Relaxed structures: Rh12Bi6Te17Se

A second Se atom was put on Te sites at different distances from the first, in Se-doped Rh2BiTe3. All runs used one cell of 36 atoms, in which the atoms and the lattice relaxed.

Rh12Bi6Te17Se (P1), relaxed in r2SCAN:
36
Lattice="7.777 -0.0086 5.7354 -3.8953 6.7476 5.7351 -3.881 -6.7402 5.7369" pbc="T T T"
Te 0.021 -2.236 4.258
Te -1.923 1.148 4.265
Se 1.977 1.141 4.389
Rh 0.056 0.032 5.647
Rh -1.785 -3.432 5.749
Rh -3.863 0.157 5.741
Rh 3.83 0.167 5.741
Rh 2.07 3.234 5.742
Rh 1.788 -3.464 5.763
Rh -2.07 3.306 5.757
Te -1.903 -1.102 7.024
Te 5.783 -1.112 7.044
Te -3.867 -4.473 7.064
Te 1.945 -1.144 7.076
Te -0.004 2.259 7.077
Te -1.956 5.622 7.07
Bi -0.013 -4.519 7.535
Bi -3.907 2.259 7.499
Bi 3.906 2.252 7.52
Te 1.913 -5.618 10.011
Te -0.002 -2.289 10.007
Te -5.818 1.135 10.019
Te -1.963 1.122 10.008
Te 1.958 1.133 10.014
Te 3.876 4.478 10.019
Bi -3.872 -2.263 10.126
Bi 3.913 -2.251 10.118
Bi -0.038 4.513 10.125
Rh 0 -0.016 11.389
Rh 1.838 -3.447 11.482
Rh -3.89 0.129 11.487
Rh 2.031 3.311 11.479
Te -1.947 -1.173 12.777
Te 1.972 -1.126 12.787
Te -0.027 2.241 12.792
Rh -0.014 0.005 17.133

Rh12Bi6Te17Se (P1), relaxed in PBEsol:
36
Lattice="7.7149 -0.0068 5.5374 -3.8606 6.6937 5.5345 -3.8463 -6.6825 5.5317" pbc="T T T"
Te 0.021 -2.186 4.07
Te -1.884 1.127 4.091
Se 1.94 1.126 4.197
Rh -1.766 -3.4 5.537
Rh 0.064 0.036 5.477
Rh -3.827 0.137 5.532
Rh 3.788 0.163 5.528
Rh 2.054 3.21 5.527
Rh -2.025 3.292 5.544
Rh 1.762 -3.439 5.556
Te -1.893 -1.104 6.827
Te 5.712 -1.104 6.847
Te -3.826 -4.413 6.867
Te 1.943 -1.15 6.879
Te 0.004 2.26 6.88
Te -1.911 5.569 6.876
Bi -3.874 2.247 7.235
Bi -0.034 -4.496 7.304
Bi 3.881 2.237 7.276
Te 1.928 -5.584 9.64
Te 0.013 -2.231 9.634
Te -5.787 1.116 9.636
Te -1.915 1.102 9.622
Te 1.926 1.116 9.645
Bi -3.826 -2.234 9.653
Bi 3.892 -2.236 9.653
Bi -0.052 4.477 9.664
Te 3.847 4.467 9.653
Rh 0.004 -0.009 11.037
Rh 1.844 -3.407 11.073
Rh -3.847 0.13 11.074
Rh 1.995 3.299 11.075
Te -1.944 -1.175 12.379
Te 1.978 -1.123 12.399
Te -0.036 2.251 12.403
Rh -0.004 0.01 16.578

Rh6Bi3Te8Se (P1), close pair, relaxed in r2SCAN:
36
Lattice="7.7762 0.0131 5.7171 -3.8993 6.7345 5.7494 -3.8797 -6.6757 5.691" pbc="T T T"
Te 0.02 -2.172 4.246
Te -1.929 1.16 4.217
Se 1.977 1.15 4.352
Rh 0.051 0.094 5.62
Rh -1.793 -3.367 5.72
Rh 1.782 -3.412 5.74
Rh -3.875 0.218 5.726
Rh 3.827 0.205 5.738
Rh 1.985 3.203 5.737
Rh -1.981 3.273 5.75
Se -0.003 2.234 6.939
Te -3.852 -4.432 7.045
Te 5.775 -1.097 7.026
Te -1.908 -1.039 7.004
Te 1.931 -1.095 7.06
Te -1.916 5.582 7.089
Bi -0.021 -4.45 7.507
Bi -3.887 2.296 7.482
Bi 3.881 2.289 7.503
Te 1.937 -5.553 9.965
Te -0.034 -2.265 10.009
Te -5.818 1.191 10.001
Te -1.953 1.182 9.972
Te 1.923 1.173 9.968
Bi -3.868 -2.163 10.051
Bi 3.912 -2.169 10.068
Te 3.908 4.458 10.058
Bi -0.05 4.554 10.106
Rh 1.863 -3.389 11.439
Rh -0.015 0.016 11.37
Rh -3.877 0.198 11.463
Rh 2.004 3.321 11.465
Te -1.972 -1.148 12.756
Te 1.974 -1.074 12.753
Te -0.047 2.265 12.783
Rh 0 0.059 17.105

Rh6Bi3Te8Se (P1), close pair, relaxed in PBEsol:
36
Lattice="7.7205 0.0099 5.5156 -3.8707 6.6795 5.5422 -3.8487 -6.6229 5.4897" pbc="T T T"
Te -1.895 1.142 4.05
Te 0.021 -2.121 4.055
Se 1.937 1.135 4.174
Rh 1.747 -3.401 5.529
Rh -1.764 -3.347 5.505
Rh 0.053 0.101 5.461
Rh -3.845 0.177 5.509
Rh 3.784 0.177 5.517
Rh 1.941 3.188 5.536
Rh -1.916 3.265 5.547
Rh -3.863 6.664 5.531
Te -3.806 -4.38 6.844
Te -1.903 -1.054 6.803
Te 5.712 -1.093 6.822
Se -0.001 2.23 6.765
Te 1.924 -1.115 6.859
Te -1.87 5.544 6.881
Bi -3.855 2.288 7.194
Bi 3.853 2.276 7.236
Bi -0.04 -4.426 7.286
Te 1.946 -5.533 9.599
Bi 3.902 -2.172 9.596
Bi -3.827 -2.118 9.572
Te 1.894 1.142 9.594
Te -5.795 1.163 9.603
Te -1.901 1.154 9.569
Bi -0.075 4.5 9.635
Te -0.03 -2.226 9.655
Te 3.89 4.425 9.691
Rh 1.88 -3.359 11.03
Rh -0.014 0.019 11.014
Rh -3.835 0.211 11.04
Rh 1.962 3.301 11.05
Te -1.976 -1.14 12.357
Te 1.978 -1.078 12.358
Te -0.063 2.272 12.382

Rh6Bi3Te8Se (P1), middle pair, relaxed in r2SCAN:
36
Lattice="7.7218 -0.0398 5.6988 -3.9125 6.7378 5.7237 -3.8639 -6.7326 5.7526" pbc="T T T"
Te 0.01 -2.216 4.261
Te -1.948 1.139 4.269
Se 1.96 1.176 4.418
Rh 0.045 0.047 5.658
Rh -3.878 0.137 5.746
Rh 3.818 0.144 5.724
Rh 1.754 -3.485 5.766
Rh -1.787 -3.409 5.755
Rh -2.101 3.303 5.752
Te -1.909 -1.092 7.037
Te 5.754 -1.144 7.028
Te -3.856 -4.463 7.077
Te 1.934 -1.156 7.064
Te -0.016 2.295 7.072
Te -1.941 5.607 7.069
Bi -0.031 -4.556 7.526
Bi -3.926 2.244 7.498
Bi 3.834 2.237 7.495
Te 1.898 -5.666 9.978
Te -0.025 -2.307 9.952
Te -1.984 1.115 9.963
Te 1.884 1.086 10.002
Te 3.79 4.44 9.971
Bi -3.905 -2.284 10.089
Bi 3.844 -2.296 10.084
Te -5.78 1.115 10.059
Bi -0.099 4.478 10.09
Rh -0.072 -0.062 11.358
Rh 1.768 -3.499 11.463
Rh -1.833 -3.428 11.466
Rh -3.834 0.066 11.475
Rh 1.964 3.27 11.453
Se -1.948 -1.18 12.633
Te 1.901 -1.173 12.763
Te -0.086 2.194 12.775
Rh -0.048 -0.031 17.114

Rh6Bi3Te8Se (P1), middle pair, relaxed in PBEsol:
36
Lattice="7.6636 -0.0422 5.5037 -3.8802 6.694 5.5209 -3.8241 -6.6804 5.5444" pbc="T T T"
Te 0.019 -2.17 4.07
Te -1.906 1.122 4.089
Se 1.936 1.173 4.237
Rh -1.763 -3.376 5.541
Rh -3.84 0.12 5.531
Rh 0.055 0.05 5.48
Rh 3.787 0.131 5.512
Rh -2.064 3.292 5.533
Rh 1.737 -3.463 5.554
Te -1.896 -1.089 6.832
Te 5.691 -1.142 6.834
Te -3.812 -4.406 6.874
Te 1.933 -1.164 6.86
Te -0.016 2.294 6.869
Te -1.907 5.558 6.871
Bi -3.897 2.233 7.229
Bi 3.802 2.215 7.242
Bi -0.052 -4.542 7.291
Te 1.926 -5.636 9.605
Bi -3.862 -2.254 9.616
Te -0.007 -2.252 9.583
Bi 3.833 -2.285 9.618
Te -1.933 1.094 9.582
Te 1.855 1.071 9.635
Bi -0.106 4.444 9.626
Te 3.763 4.439 9.599
Te -5.737 1.1 9.68
Rh -0.068 -0.06 11.014
Rh 1.938 3.264 11.046
Rh 1.785 -3.463 11.051
Rh -1.819 -3.385 11.056
Rh -7.696 0.017 11.052
Rh -3.785 0.06 11.073
Se -1.941 -1.18 12.248
Te 1.915 -1.172 12.37
Te -0.088 2.208 12.379

Rh6Bi3Te8Se (P1), far pair, relaxed in r2SCAN:
36
Lattice="7.7405 -0.0179 5.7367 -3.8837 6.7313 5.7344 -3.852 -6.7118 5.7337" pbc="T T T"
Te 0.02 -2.249 4.246
Te -1.916 1.137 4.251
Se 1.97 1.142 4.379
Rh 0.059 0.02 5.635
Rh -1.76 -3.48 5.741
Rh -3.842 0.155 5.739
Rh 3.839 0.178 5.729
Rh 2.029 3.234 5.731
Rh 1.787 -3.461 5.758
Rh -2.111 3.275 5.766
Te -1.886 -1.137 7.005
Te 5.804 -1.091 7.007
Te -3.842 -4.447 7.078
Te 1.956 -1.139 7.065
Te -0.032 2.238 7.072
Te -1.962 5.59 7.084
Bi -3.911 2.232 7.54
Bi 3.868 2.246 7.521
Bi 0.007 -4.5 7.56
Te 1.952 -5.586 9.99
Te -0.004 -2.274 10.004
Te -1.973 1.118 9.999
Te 1.953 1.125 10.013
Te 3.871 4.491 9.992
Bi 3.913 -2.263 10.118
Bi -3.885 -2.231 10.127
Se -5.766 1.155 10.126
Bi -0.02 4.497 10.12
Rh -0.01 -0.009 11.387
Rh 1.83 -3.434 11.485
Rh -3.923 0.169 11.476
Rh 2.057 3.303 11.475
Te -1.975 -1.142 12.761
Te 1.955 -1.119 12.797
Te -0.012 2.245 12.795
Rh 0.047 0.042 17.115

Rh6Bi3Te8Se (P1), far pair, relaxed in PBEsol:
36
Lattice="7.6771 -0.014 5.5532 -3.8449 6.6732 5.5458 -3.8138 -6.6469 5.5369" pbc="T T T"
Te 0.031 -2.187 4.076
Te -1.867 1.111 4.077
Se 1.941 1.123 4.205
Rh -1.735 -3.443 5.53
Rh 0.071 0.029 5.481
Rh -3.801 0.157 5.542
Rh 3.809 0.174 5.531
Rh 2.011 3.207 5.536
Rh 1.773 -3.427 5.565
Rh -2.095 3.241 5.571
Te -1.877 -1.134 6.817
Te 5.747 -1.08 6.827
Te -3.798 -4.381 6.883
Te 1.962 -1.138 6.885
Te -0.033 2.245 6.893
Te -1.923 5.525 6.898
Bi -0.008 -4.469 7.338
Bi -3.898 2.203 7.319
Bi 3.84 2.232 7.29
Te 1.974 -5.543 9.632
Te -1.917 1.098 9.643
Te 3.844 4.486 9.637
Bi -3.852 -2.21 9.686
Te 0.009 -2.212 9.65
Bi 3.892 -2.23 9.682
Se -5.724 1.143 9.747
Te 1.918 1.111 9.661
Bi -0.017 4.456 9.688
Rh -7.608 0.069 11.025
Rh 1.837 -3.39 11.094
Rh -0.002 0 11.061
Rh -3.885 0.175 11.08
Rh 2.047 3.288 11.098
Te -1.973 -1.137 12.382
Te 1.969 -1.114 12.429
Te -0.006 2.258 12.429

Rh2BiTe3 (P1), relaxed in r2SCAN:
36
Lattice="7.8154 0.0006 5.7314 -3.9061 6.768 5.7307 -3.9072 -6.7689 5.7315" pbc="T T T"
Te 0 -2.272 4.281
Te -1.969 1.137 4.281
Te 1.97 1.137 4.281
Rh -1.836 -3.451 5.747
Rh 1.839 -3.45 5.747
Rh 0 0.001 5.66
Rh -3.907 0.133 5.746
Rh 3.908 0.133 5.747
Rh -2.068 3.317 5.747
Rh 2.068 3.318 5.747
Te -3.906 -4.504 7.054
Te -1.96 -1.134 7.055
Te 1.962 -1.13 7.056
Te 5.856 -1.134 7.056
Te -0.001 2.265 7.057
Te -1.945 5.635 7.056
Bi 0.001 -4.513 7.486
Bi -3.907 2.255 7.488
Bi 3.908 2.257 7.485
Te 1.939 -5.632 10.013
Te 0.001 -2.274 10.013
Te -5.843 1.137 10.012
Te -1.969 1.137 10.013
Te 1.97 1.137 10.012
Te 3.91 4.494 10.011
Bi -3.907 -2.258 10.108
Bi 3.909 -2.256 10.109
Bi 0.002 4.512 10.109
Rh 0.001 0 11.391
Rh 1.841 -3.451 11.478
Rh -3.907 0.13 11.479
Rh 2.071 3.318 11.477
Te -1.96 -1.134 12.787
Te 1.963 -1.131 12.787
Te 0.001 2.265 12.786
Rh 0.003 0 17.121

Rh2BiTe3 (P1), relaxed in PBEsol:
36
Lattice="7.7555 0.0009 5.5224 -3.8773 6.7169 5.5236 -3.8777 -6.7159 5.5226" pbc="T T T"
Te 0.002 -2.231 4.102
Te -1.934 1.115 4.101
Te 1.933 1.118 4.102
Rh -1.841 -3.412 5.529
Rh 1.843 -3.414 5.529
Rh 0 0.001 5.498
Rh -3.88 0.113 5.53
Rh 3.877 0.111 5.529
Rh -2.036 3.301 5.53
Rh 2.035 3.305 5.53
Te -3.877 -4.449 6.855
Te -1.963 -1.133 6.855
Te 1.964 -1.132 6.855
Te 5.793 -1.134 6.855
Te -0.001 2.268 6.856
Te -1.914 5.583 6.856
Bi 0 -4.477 7.218
Bi -3.878 2.239 7.219
Bi 3.879 2.239 7.217
Te 1.944 -5.6 9.625
Bi -3.879 -2.238 9.62
Te 0.001 -2.231 9.625
Bi 3.879 -2.236 9.619
Te -5.822 1.119 9.626
Te -1.934 1.116 9.626
Te 1.932 1.119 9.624
Bi 0.001 4.478 9.62
Te 3.879 4.486 9.624
Rh 0 0.001 11.021
Rh 1.844 -3.413 11.052
Rh -3.879 0.112 11.053
Rh 2.038 3.305 11.052
Te -1.963 -1.133 12.379
Te 1.964 -1.131 12.379
Te 0 2.268 12.378
Rh 0.001 0.002 16.544
